Crystal record: Cu2Au2In5Sn3 (Fmm2)

This crystal was built from Au4In5Sn3 (I-42m; itself made from AuIn2 by substitution) by replacing 50% of the Au by Cu in an ordered pattern.

r2SCAN: meta-GGA DFT (our DFT code), gave the structure
MACE-MPA-0: machine-learned potential, relaxed for itself

Computing times, on virtual CPUs of a shared AMD EPYC server
Method | k-points | One run
r2SCAN (our DFT code) | 7×7×7 | 4.1 min on 2 CPUs
r2SCAN (VASP) | 7×7×7 | not given
r2SCAN+SOC (our DFT code) | 7×7×7 | 2.6 min on 6 CPUs
HSE06 (our DFT code) | 7×7×7 | 2.3 min on 16 CPUs
HSE12s (our DFT code) | 7×7×7 | 2.3 min on 16 CPUs
MACE-MPA-0 | n/a | under 1 s on 1 CPU
One run is the wall time to compute the 12-atom cell from scratch, at fixed geometry with those k-points, plus any analysis of its bands, orbitals and charges, which differs between methods.

The density of states is a broadened average over interpolated bands, and can be 20% or more from the value at the Fermi level itself. The k-mesh alone can make changes of about 3% in the density of states, so its trend here is hardly resolved.

The crystal is orthorhombic (Fmm2). Its primitive cell in extended XYZ format, in Å:
12
Lattice="-3.2241 3.2241 6.542 3.2241 -3.2241 6.542 3.2352 3.2352 -6.542" pbc="T T T"
In 0.006 3.23 6.479
In 3.23 0.006 6.479
In 0 0 9.923
In 0 0 13.005
In 0 0 3.307
Sn 0.006 3.23 3.352
Sn 3.23 0.006 3.352
Sn 0 0 6.452
Cu 1.603 1.603 4.904
Cu 1.632 1.632 -1.638
Au 1.604 -1.604 8.173
Au -1.604 1.604 8.173

Property | Method and value
Formation energy (eV/atom) | r2SCAN gives −0.124, MACE-MPA-0 gives −0.103
Volume per atom (Å³) | r2SCAN gives 22.74, MACE-MPA-0 gives 23.87
Bulk modulus (GPa) | MACE-MPA-0 gives 59
Density of states within 0.4 eV of E_F (states/eV per atom) | r2SCAN gives 0.32

It has no band gap in r2SCAN. It has none in HSE06 or HSE12s either.

At 0 K, MACE-MPA-0 finds no imaginary vibration at the zone centre. Its r2SCAN energy of mixing from Au4In5Sn3 and Cu4In5Sn3 in the I-42m structure is +6 meV/atom.